Relaxed structures: MgLa2O4

In MgLa2O4, every La atom was replaced by Sc, Ga, Y or In. Each began in the structure of MgLa2O4, and the atoms and the lattice relaxed within its symmetry.

MgLa2O4 (Cmce), relaxed in SCAN (VASP):
{"group": "Cmce", "cell": {"a": 5.503, "b": 12.413, "c": 5.587}, "sites": [["La", "8f", 0, 0.1376, 0.5105], ["Mg", "4a", 0, 0, 0], ["O", "8e", 0.25, 0.0148, 0.25], ["O", "8f", 0, 0.1775, 0.9421]]}

MgLa2O4 (Cmce), relaxed in MS1 (VASP):
{"group": "Cmce", "cell": {"a": 5.547, "b": 12.377, "c": 5.638}, "sites": [["La", "8f", 0, 0.138, 0.5115], ["Mg", "4a", 0, 0, 0], ["O", "8e", 0.25, 0.0172, 0.25], ["O", "8f", 0, 0.1785, 0.9341]]}

MgLa2O4 (Cmce), relaxed in vdW-DF2 (SIESTA):
{"group": "Cmce", "cell": {"a": 5.636, "b": 12.809, "c": 5.743}, "sites": [["La", "8f", 0, 0.1381, 0.5112], ["Mg", "4a", 0, 0, 0], ["O", "8e", 0.25, 0.0156, 0.25], ["O", "8f", 0, 0.1779, 0.94]]}

MgSc2O4 (Cmce), unstable to distortion according to a learned potential, relaxed in MS1 (VASP):
{"group": "Cmce", "cell": {"a": 5.472, "b": 11.115, "c": 5.332}, "sites": [["Mg", "4a", 0, 0, 0], ["O", "8e", 0.25, 0.0586, 0.75], ["O", "8f", 0, 0.1804, 0.1435], ["Sc", "8f", 0, 0.1517, 0.5237]]}

MgSc2O4 (Cmce), unstable to distortion according to a learned potential, relaxed in vdW-DF2 (SIESTA):
{"group": "Cmce", "cell": {"a": 5.718, "b": 11.345, "c": 5.403}, "sites": [["Mg", "4a", 0, 0, 0], ["O", "8e", 0.25, 0.0664, 0.75], ["O", "8f", 0, 0.1784, 0.1612], ["Sc", "8f", 0, 0.157, 0.5392]]}

MgGa2O4 (Cmce), relaxed in MS1 (VASP):
{"group": "Cmce", "cell": {"a": 5.664, "b": 10.768, "c": 5.044}, "sites": [["Ga", "8f", 0, 0.1738, 0.5869], ["Mg", "4a", 0, 0, 0], ["O", "8e", 0.25, 0.0851, 0.75], ["O", "8f", 0, 0.168, 0.2256]]}

MgGa2O4 (Cmce), relaxed in vdW-DF2 (SIESTA):
{"group": "Cmce", "cell": {"a": 5.79, "b": 11.128, "c": 5.197}, "sites": [["Ga", "8f", 0, 0.1724, 0.5789], ["Mg", "4a", 0, 0, 0], ["O", "8e", 0.25, 0.0822, 0.75], ["O", "8f", 0, 0.1689, 0.2179]]}

MgY2O4 (Cmce), unstable to distortion according to a learned potential, relaxed in MS1 (VASP):
{"group": "Cmce", "cell": {"a": 5.387, "b": 11.572, "c": 5.552}, "sites": [["Mg", "4a", 0, 0, 0], ["O", "8e", 0.25, 0.0315, 0.25], ["O", "8f", 0, 0.1825, 0.9025], ["Y", "8f", 0, 0.1402, 0.5105]]}

MgY2O4 (Cmce), unstable to distortion according to a learned potential, relaxed in vdW-DF2 (SIESTA):
{"group": "Cmce", "cell": {"a": 5.512, "b": 11.845, "c": 5.678}, "sites": [["Mg", "4a", 0, 0, 0], ["O", "8e", 0.25, 0.0333, 0.25], ["O", "8f", 0, 0.1826, 0.8995], ["Y", "8f", 0, 0.1412, 0.509]]}

MgIn2O4 (Cmce), unstable to distortion according to a learned potential, relaxed in SCAN (VASP):
{"group": "Cmce", "cell": {"a": 5.597, "b": 11.379, "c": 5.347}, "sites": [["In", "8f", 0, 0.1548, 0.5318], ["Mg", "4a", 0, 0, 0], ["O", "8e", 0.25, 0.0597, 0.75], ["O", "8f", 0, 0.1717, 0.1513]]}

MgIn2O4 (Cmce), unstable to distortion according to a learned potential, relaxed in MS1 (VASP):
{"group": "Cmce", "cell": {"a": 5.671, "b": 11.457, "c": 5.39}, "sites": [["In", "8f", 0, 0.1558, 0.5353], ["Mg", "4a", 0, 0, 0], ["O", "8e", 0.25, 0.0608, 0.75], ["O", "8f", 0, 0.1709, 0.155]]}

MgIn2O4 (Cmce), unstable to distortion according to a learned potential, relaxed in vdW-DF2 (SIESTA):
{"group": "Cmce", "cell": {"a": 5.849, "b": 11.854, "c": 5.539}, "sites": [["In", "8f", 0, 0.1576, 0.5367], ["Mg", "4a", 0, 0, 0], ["O", "8e", 0.25, 0.0613, 0.75], ["O", "8f", 0, 0.1695, 0.1563]]}

MgIn2O4 (Cmce), held on the lattice of MgLa2O4, relaxed in HSE06 (VASP):
{"group": "Cmce", "cell": {"a": 5.501, "b": 12.398, "c": 5.61}, "sites": [["In", "8f", 0, 0.1623, 0.4587], ["Mg", "4a", 0, 0, 0], ["O", "8e", 0.25, 0.0682, 0.25], ["O", "8f", 0, 0.1769, 0.8298]]}

MgIn2O4 (Cmce), held on the lattice of MgLa2O4, relaxed in PBEsol (VASP):
{"group": "Cmce", "cell": {"a": 5.482, "b": 12.33, "c": 5.595}, "sites": [["In", "8f", 0, 0.1618, 0.4621], ["Mg", "4a", 0, 0, 0], ["O", "8e", 0.25, 0.0668, 0.25], ["O", "8f", 0, 0.1749, 0.8366]]}

MgIn2O4 (Cmce), held on the lattice of MgLa2O4, relaxed in r2SCAN (VASP):
{"group": "Cmce", "cell": {"a": 5.504, "b": 12.454, "c": 5.593}, "sites": [["In", "8f", 0, 0.1613, 0.4614], ["Mg", "4a", 0, 0, 0], ["O", "8e", 0.25, 0.0665, 0.25], ["O", "8f", 0, 0.1766, 0.836]]}

MgIn2O4 (Cmce), held on the lattice of MgLa2O4, relaxed in MS1 (VASP):
{"group": "Cmce", "cell": {"a": 5.547, "b": 12.377, "c": 5.638}, "sites": [["In", "8f", 0, 0.1618, 0.4592], ["Mg", "4a", 0, 0, 0], ["O", "8e", 0.25, 0.0669, 0.25], ["O", "8f", 0, 0.1751, 0.8329]]}

MgIn2O4 (Cmce), held on the lattice of MgLa2O4, relaxed in vdW-DF2 (SIESTA):
{"group": "Cmce", "cell": {"a": 5.636, "b": 12.807, "c": 5.743}, "sites": [["In", "8f", 0, 0.161, 0.463], ["Mg", "4a", 0, 0, 0], ["O", "8e", 0.25, 0.0642, 0.25], ["O", "8f", 0, 0.1749, 0.8399]]}
